Relaxed structures: Ni3Si4

Films of Ni3Si4 with (001) faces were cut to different thicknesses. Each has the bulk's composition, and bare surfaces. The in-plane lattice was held at the bulk's, and all atoms relaxed.

Ni3Si4 (C2/m), relaxed in r2SCAN+rVV10:
{"group": "C2/m", "cell": {"a": 10.756, "b": 3.604, "c": 4.63, "beta": 104.43}, "sites": [["Ni", "2a", 0, 0, 0], ["Ni", "4i", 0.2148, 0, 0.3276], ["Si", "4i", 0.0675, 0.5, 0.3303], ["Si", "4i", 0.1781, 0, 0.8195]]}

The (001) surface of Ni3Si4 (C2/m), 4.5 Å film, relaxed in r2SCAN:
7
Lattice="5.6828 -0.0002 0 -1.1476 3.4245 0 0 0 15.9447" pbc="T T F"
Ni 2.949 0.988 6.574
Si 1.035 2.251 6.757
Si 3.623 3.119 7.101
Ni 1.097 0.368 7.972
Si 3.107 1.041 8.843
Si 0.012 1.909 9.188
Ni 3.781 3.172 9.37

The (001) surface of Ni3Si4 (C2/m), 4.5 Å film, relaxed in PBEsol:
7
Lattice="5.6701 0.0015 0 -1.1441 3.4139 0 0 0 15.9447" pbc="T T F"
Ni 2.945 0.987 6.581
Si 1.002 2.235 6.733
Si 3.628 3.114 7.083
Ni 1.095 0.367 7.972
Si 3.088 1.035 8.862
Si 0.044 1.913 9.212
Ni 3.771 3.162 9.364

The (001) surface of Ni3Si4 (C2/m), 4.5 Å film, relaxed in r2SCAN+rVV10:
7
Lattice="5.6721 0.0006 0 -1.145 3.4167 0 0 0 15.9447" pbc="T T F"
Ni 2.942 0.986 6.576
Si 1.013 2.24 6.744
Si 3.619 3.113 7.098
Ni 1.095 0.367 7.972
Si 3.099 1.038 8.847
Si 0.033 1.911 9.201
Ni 3.776 3.166 9.369

The (001) surface of Ni3Si4 (C2/m), 9.0 Å film, relaxed in r2SCAN:
14
Lattice="5.6828 -0.0002 0 -1.1476 3.4245 0 0 0 20.4297" pbc="T T F"
Ni 3.027 1.014 6.539
Si 1.186 2.302 6.888
Si 3.699 3.144 7.098
Ni 1.137 0.381 7.967
Si 3.18 1.066 8.768
Ni 3.845 3.193 9.441
Si 0.203 1.973 9.466
Ni 3.982 1.334 10.988
Si 1.941 2.555 10.964
Si 0.112 0.038 11.662
Ni 2.155 0.722 12.463
Si 4.128 1.383 13.332
Si 0.959 2.226 13.542
Ni 0.265 0.089 13.89

The (001) surface of Ni3Si4 (C2/m), 9.0 Å film, relaxed in PBEsol:
14
Lattice="5.6701 0.0015 0 -1.1441 3.4139 0 0 0 20.4297" pbc="T T F"
Ni 3.008 1.008 6.538
Si 1.156 2.286 6.873
Si 3.688 3.135 7.091
Ni 1.122 0.376 7.977
Si 3.145 1.054 8.783
Ni 3.814 3.177 9.436
Si 0.197 1.965 9.468
Ni 3.997 1.339 10.994
Si 1.944 2.55 10.962
Si 0.14 0.047 11.647
Ni 2.163 0.725 12.453
Si 4.123 1.382 13.338
Si 0.985 2.229 13.557
Ni 0.277 0.093 13.891

The (001) surface of Ni3Si4 (C2/m), 9.0 Å film, relaxed in r2SCAN+rVV10:
14
Lattice="5.6721 0.0006 0 -1.145 3.4167 0 0 0 20.4297" pbc="T T F"
Ni 3.012 1.009 6.541
Si 1.164 2.29 6.882
Si 3.687 3.136 7.1
Ni 1.129 0.378 7.974
Si 3.167 1.061 8.771
Ni 3.83 3.184 9.441
Si 0.2 1.967 9.47
Ni 3.983 1.335 10.989
Si 1.941 2.551 10.959
Si 0.12 0.04 11.659
Ni 2.157 0.723 12.456
Si 4.127 1.383 13.329
Si 0.977 2.228 13.548
Ni 0.275 0.092 13.889

The (001) surface of Ni3Si4 (C2/m), 13.5 Å film, relaxed in r2SCAN:
21
Lattice="5.6828 -0.0002 0 -1.1476 3.4245 0 0 0 24.9147" pbc="T T F"
Ni 2.99 1.002 6.518
Si 1.146 2.289 6.862
Si 3.663 3.132 7.079
Ni 1.112 0.373 7.96
Si 3.16 1.059 8.756
Ni 3.813 3.182 9.41
Si 0.204 1.973 9.46
Ni 4.035 1.352 10.97
Si 1.946 2.557 10.972
Si 0.174 0.058 11.658
Ni 2.195 0.736 12.457
Si 4.216 1.413 13.257
Ni 0.354 0.119 13.944
Si 1.296 2.339 13.942
Ni -0.571 1.713 15.505
Si 3.038 2.923 15.455
Si 1.23 0.412 16.159
Ni 3.277 1.098 16.955
Si -0.421 1.763 17.835
Si 2.096 2.607 18.052
Ni 1.4 0.469 18.397

The (001) surface of Ni3Si4 (C2/m), 13.5 Å film, relaxed in PBEsol:
21
Lattice="5.6701 0.0015 0 -1.1441 3.4139 0 0 0 24.9147" pbc="T T F"
Ni 2.973 0.996 6.524
Si 1.117 2.273 6.853
Si 3.653 3.123 7.077
Ni 1.096 0.367 7.973
Si 3.122 1.046 8.777
Ni 3.786 3.168 9.41
Si 0.196 1.964 9.465
Ni 4.028 1.35 10.975
Si 1.939 2.549 10.983
Si 0.183 0.061 11.647
Ni 2.19 0.734 12.457
Si 4.197 1.406 13.268
Ni 0.352 0.118 13.939
Si 1.297 2.333 13.931
Ni -0.55 1.714 15.504
Si 3.041 2.918 15.45
Si 1.258 0.422 16.137
Ni 3.284 1.101 16.942
Si -0.416 1.759 17.837
Si 2.119 2.609 18.062
Ni 1.407 0.472 18.391

The (001) surface of Ni3Si4 (C2/m), 13.5 Å film, relaxed in r2SCAN+rVV10:
21
Lattice="5.6721 0.0006 0 -1.145 3.4167 0 0 0 24.9147" pbc="T T F"
Ni 2.976 0.997 6.525
Si 1.126 2.278 6.861
Si 3.651 3.124 7.087
Ni 1.104 0.37 7.971
Si 3.144 1.054 8.765
Ni 3.799 3.173 9.415
Si 0.2 1.967 9.468
Ni 4.027 1.349 10.974
Si 1.941 2.551 10.975
Si 0.175 0.058 11.657
Ni 2.191 0.734 12.457
Si 4.207 1.41 13.258
Ni 0.355 0.119 13.94
Si 1.296 2.334 13.939
Si 3.037 2.918 15.447
Ni -0.563 1.712 15.5
Si 1.237 0.415 16.15
Ni 3.278 1.099 16.944
Si -0.414 1.761 17.828
Si 2.111 2.608 18.053
Ni 1.406 0.471 18.39

The (001) surface of Ni3Si4 (C2/m), 17.9 Å film, relaxed in r2SCAN:
28
Lattice="5.6828 -0.0002 0 -1.1476 3.4245 0 0 0 29.3997" pbc="T T F"
Ni 3.012 1.009 6.528
Si 1.169 2.296 6.866
Si 3.685 3.139 7.086
Ni 1.131 0.379 7.961
Si 3.177 1.065 8.763
Ni 3.839 3.191 9.417
Si 0.217 1.977 9.47
Ni 4.031 1.351 10.967
Si 1.961 2.562 10.982
Si 0.181 0.061 11.646
Ni 2.2 0.737 12.464
Si 4.221 1.414 13.255
Ni 0.351 0.118 13.921
Si 1.295 2.339 13.938
Ni -0.547 1.721 15.479
Si 3.045 2.925 15.462
Si 1.266 0.424 16.145
Ni 3.287 1.101 16.936
Si -0.377 1.778 17.754
Ni 1.456 0.488 18.433
Si 2.379 2.702 18.417
Si 4.122 3.286 19.929
Ni 0.5 2.072 19.982
Si 2.31 0.774 20.637
Ni 4.356 1.46 21.439
Si 0.655 2.124 22.314
Si 3.171 2.967 22.533
Ni 2.476 0.83 22.871

The (001) surface of Ni3Si4 (C2/m), 17.9 Å film, relaxed in PBEsol:
28
Lattice="5.6701 0.0015 0 -1.1441 3.4139 0 0 0 29.3997" pbc="T T F"
Ni 2.995 1.004 6.533
Si 1.14 2.281 6.858
Si 3.674 3.13 7.084
Ni 1.115 0.374 7.974
Si 3.139 1.052 8.784
Ni 3.81 3.176 9.418
Si 0.208 1.969 9.474
Ni 4.025 1.349 10.974
Si 1.952 2.553 10.994
Si 0.189 0.063 11.639
Ni 2.194 0.735 12.465
Si 4.198 1.407 13.269
Ni 0.348 0.117 13.921
Si 1.294 2.332 13.93
Ni -0.542 1.717 15.479
Si 3.037 2.917 15.47
Si 1.277 0.428 16.13
Ni 3.282 1.1 16.934
Si -0.384 1.77 17.761
Ni 1.451 0.486 18.426
Si 2.379 2.696 18.406
Si 4.123 3.28 19.926
Ni 0.521 2.073 19.982
Si 2.336 0.783 20.616
Ni 4.36 1.461 21.426
Si 0.657 2.119 22.316
Si 3.191 2.968 22.542
Ni 2.48 0.831 22.866

The (001) surface of Ni3Si4 (C2/m), 17.9 Å film, relaxed in r2SCAN+rVV10:
28
Lattice="5.6721 0.0006 0 -1.145 3.4167 0 0 0 29.3997" pbc="T T F"
Ni 2.998 1.005 6.539
Si 1.149 2.285 6.869
Si 3.673 3.131 7.097
Ni 1.123 0.376 7.975
Si 3.162 1.06 8.775
Ni 3.825 3.182 9.426
Si 0.213 1.971 9.481
Ni 4.022 1.348 10.975
Si 1.955 2.555 10.989
Si 0.182 0.061 11.649
Ni 2.196 0.736 12.467
Si 4.21 1.411 13.26
Ni 0.351 0.118 13.922
Si 1.293 2.333 13.939
Ni -0.546 1.717 15.477
Si 3.039 2.919 15.461
Si 1.267 0.425 16.139
Ni 3.281 1.1 16.932
Si -0.377 1.774 17.75
Ni 1.455 0.488 18.425
Si 2.377 2.697 18.411
Si 4.119 3.281 19.919
Ni 0.507 2.07 19.973
Si 2.315 0.776 20.625
Ni 4.354 1.459 21.424
Si 0.659 2.121 22.303
Si 3.183 2.967 22.531
Ni 2.479 0.831 22.861
